Trigonal Hg2AsI from first principles

Hg2AsI was derived from Hg2AsCl (R3m; itself made from CdTe by substitution) by replacing Cl by I.

PBEsol: plane-wave DFT (Quantum ESPRESSO), gave the structure
PET-MAD-S 1.6: machine-learned potential, relaxed for itself

Computing times, on virtual CPUs of a shared server
Method | k-points | One run
PBEsol (Quantum ESPRESSO) | 10×10×10 | 2 min on 6 CPUs
r2SCAN+D3(BJ) (VASP) | 10×10×10 | not given
PET-MAD-S 1.6 | n/a | under 1 s on 1 CPU
One run is the wall time to compute the 4-atom cell from scratch, at fixed geometry with those k-points, plus any analysis of its bands, orbitals and charges, which differs between methods.

The density of states is a broadened average over interpolated bands, and can be 20% or more from the value at the Fermi level itself. The formation energy's elemental references include the I2 molecule.

Property | PBEsol | PET-MAD-S 1.6
Formation energy (eV/atom) | −0.126 | −0.165
Volume per atom (Å³) | 33.38 | 34.29
Bulk modulus (GPa) | n/a | 27
Density of states at E_F (states/eV per atom) | 0.09 | n/a

It has no band gap in PBEsol. Local-orbital RPBE in the program SIESTA disagrees on the volume per atom, giving 42.61 Å³.

At 0 K, PET-MAD-S 1.6 finds no imaginary vibration in a supercell of 32 atoms.

The crystal is trigonal (R3m). Its primitive cell in JSON:
{"lattice_angstrom": [[-4.499, 0.0, 0.0], [2.2495, -3.8962, 0.0], [2.2495, 1.2987, 7.6162]], "species": ["I", "As", "Hg", "Hg"], "fractional": [[0.7581, 0.379, 0.1371], [0.7324, 0.8662, 0.5986], [0.954, 0.977, 0.9309], [0.0556, 0.5278, 0.5834]]}